Relaxed structures: CaGeN2

Films of CaGeN2 with (110) faces were cut to different thicknesses. Each has the bulk's composition, and bare surfaces. Indices refer to the conventional cell of the ordered crystal (I-42d). The in-plane lattice was held at the bulk's, and all atoms relaxed.

The (110) surface of CaGeN2 (I-42d), 3.8 Å film, relaxed in PBEsol (VASP):
8
Lattice="5.2236 0 0 -0.3983 5.2084 0 0 0 15.5059" pbc="T T F"
Ca 0.289 0.108 6.623
N 2.705 0.781 6.605
Ge 2.344 2.423 7.11
N 0.694 3.199 7.051
Ge 4.956 2.423 8.396
N 3.306 3.199 8.455
Ca 2.901 0.108 8.883
N 0.093 0.781 8.901

The (110) surface of CaGeN2 (I-42d), 5.7 Å film, relaxed in PBEsol (VASP):
12
Lattice="5.2236 0 0 -0.3983 5.2084 0 0 0 17.4219" pbc="T T F"
Ca 0.209 0.216 6.514
N 2.668 0.82 6.457
Ge 2.324 2.403 7.132
N 0.693 3.273 7.144
N 3.259 3.008 8.595
Ge -0.145 2.663 8.711
Ca 2.107 5.094 8.711
N 0.338 0.875 8.827
N 0.399 3.545 10.278
Ge 4.631 5.104 10.29
Ca 2.612 2.829 10.908
N 3.426 0.119 10.965

The (110) surface of CaGeN2 (I-42d), 7.7 Å film, relaxed in PBEsol (VASP):
16
Lattice="5.2236 0 0 -0.3983 5.2084 0 0 0 19.3378" pbc="T T F"
N 2.632 0.8 6.422
Ca 0.23 0.18 6.573
Ge 2.315 2.382 7.109
N 0.713 3.287 7.223
N 3.282 2.994 8.524
Ca 2.223 5.068 8.615
Ge -0.148 2.648 8.771
N 0.418 0.871 8.919
N 0.219 3.476 10.419
Ge 0.051 0.043 10.567
Ca 2.422 2.464 10.722
N 3.481 0.389 10.814
N 0.912 0.683 12.114
Ge 2.116 4.986 12.229
Ca 0.031 2.784 12.764
N 2.433 3.404 12.916
